Relaxed structures: Sn

In pure Sn, one Sn atom in 32 was replaced by Na, Br or Nb. All runs used one cell of 32 atoms, in which the atoms and the lattice relaxed.

Na substituting for Sn in Sn (Fd-3m), 1 in 32, relaxed in r2SCAN:
32
Lattice="6.5705 6.5556 6.5706 6.5849 -6.5849 6.5855 6.5701 -6.5701 -6.5558" pbc="T T T"
Sn 8.211 -4.85 -1.756
Sn 4.926 -1.663 -1.626
Sn 9.796 -6.551 -0.094
Sn 6.597 -3.289 0.001
Sn 8.139 -8.103 1.649
Sn 4.926 -4.923 1.634
Sn 8.212 -1.532 1.562
Sn 11.375 -4.972 1.684
Sn 1.676 -1.517 1.669
Sn 9.839 -9.765 3.234
Sn 6.469 0.02 3.219
Sn 13.125 -6.585 3.297
Sn 3.289 -3.266 3.282
Sn 9.796 -3.194 3.263
Sn 13.039 0.048 3.263
Sn 8.139 -4.937 4.814
Sn 8.245 1.599 4.799
Sn 14.783 -4.938 4.935
Sn 4.951 -1.652 4.944
Sn 11.522 -1.677 4.934
Na 5.389 4.455 5.378
Sn 16.513 -6.669 6.368
Sn 9.84 -6.523 6.477
Sn 9.859 -0.014 6.548
Sn 6.578 -3.323 6.571
Sn 13.149 -3.304 6.605
Sn 7.107 2.737 7.101
Sn 17.961 -4.952 8.147
Sn 11.391 -4.865 8.219
Sn 8.212 -1.652 8.205
Sn 9.941 -3.086 9.935
Sn 12.931 -0.097 9.935

Br substituting for Sn in Sn (Fd-3m), 1 in 32, relaxed in r2SCAN:
32
Lattice="6.7184 6.4382 6.4382 6.721 -6.5307 6.5282 6.7236 -6.4407 -6.4407" pbc="T T T"
Sn 8.479 -7.988 -4.668
Sn 9.936 -2.796 -2.79
Sn 8.241 -4.773 -1.626
Sn 5.004 -1.604 -1.598
Sn 10.004 -0.438 -0.432
Sn 10.013 -6.44 -0.129
Sn 13.311 -9.793 0.121
Sn 6.559 -3.305 0.133
Sn 3.387 0.084 0.09
Sn 11.541 1.375 1.381
Sn 8.502 -8.144 1.555
Sn 11.561 -4.786 1.595
Sn 8.268 -1.536 1.561
Sn 14.962 -8.162 1.761
Sn 4.829 1.872 1.878
Sn 7.042 -6.24 3.057
Sn 13.28 -6.404 3.229
Sn 9.975 -3.092 3.244
Sn 13.308 0.025 3.181
Sn 6.612 0.077 3.22
Sn 10.086 3.159 3.165
Sn 16.696 -3.292 3.442
Br 6.351 4.625 4.631
Sn 8.499 1.459 4.831
Sn 5.078 -1.65 4.865
Sn 11.799 -1.671 4.884
Sn 14.989 -4.975 4.998
Sn 8.477 -4.764 4.987
Sn 10.01 -0.225 6.535
Sn 13.333 -3.317 6.611
Sn 7.04 2.961 6.735
Sn 11.559 1.499 8.188

Br substituting for Sn in Sn (Fd-3m), 1 in 32, relaxed in PBEsol:
32
Lattice="6.6728 6.4005 6.4005 6.6769 -6.4852 6.4811 6.6811 -6.4047 -6.4047" pbc="T T T"
Sn 8.417 -7.92 -4.645
Sn 9.893 -2.752 -2.746
Sn 8.185 -4.727 -1.62
Sn 5.005 -1.596 -1.59
Sn 10.013 -0.484 -0.479
Sn 9.953 -6.409 -0.166
Sn 13.212 -9.74 0.139
Sn 3.384 0.077 0.083
Sn 6.519 -3.291 0.163
Sn 13.651 -3.453 0.305
Sn 11.414 1.366 1.372
Sn 8.449 -8.072 1.542
Sn 8.233 -1.489 1.522
Sn 11.447 -4.747 1.578
Sn 14.862 -8.111 1.76
Sn 4.763 1.875 1.881
Sn 6.974 -6.182 3.038
Sn 13.196 -6.328 3.196
Sn 9.883 -3.053 3.229
Sn 6.577 0.104 3.182
Sn 13.207 0.053 3.151
Sn 10.013 3.157 3.163
Sn 16.56 -3.262 3.434
Br 6.337 4.47 4.476
Sn 11.751 -1.677 4.844
Sn 5.074 -1.643 4.814
Sn 8.445 1.455 4.819
Sn 14.91 -4.969 4.998
Sn 8.413 -4.731 4.971
Sn 9.949 -0.252 6.483
Sn 13.254 -3.309 6.591
Sn 11.443 1.492 8.145

Nb substituting for Sn in Sn (Fd-3m), 1 in 32, relaxed in r2SCAN:
{"group": "I-43m", "cell": {"a": 13.118}, "sites": [["Nb", "2a", 0, 0, 0], ["Sn", "6b", 0, 0, 0.5], ["Sn", "8c", 0.1215, 0.1215, 0.1215], ["Sn", "24g", 0.0013, 0.2498, 0.2498], ["Sn", "24g", 0.1247, 0.1247, 0.6259]]}

Nb substituting for Sn in Sn (Fd-3m), 1 in 32, relaxed in PBEsol:
{"group": "I-43m", "cell": {"a": 13.057}, "sites": [["Nb", "2a", 0, 0, 0], ["Sn", "6b", 0, 0, 0.5], ["Sn", "8c", 0.1207, 0.1207, 0.1207], ["Sn", "24g", 0.0018, 0.2498, 0.2498], ["Sn", "24g", 0.1247, 0.1247, 0.6262]]}
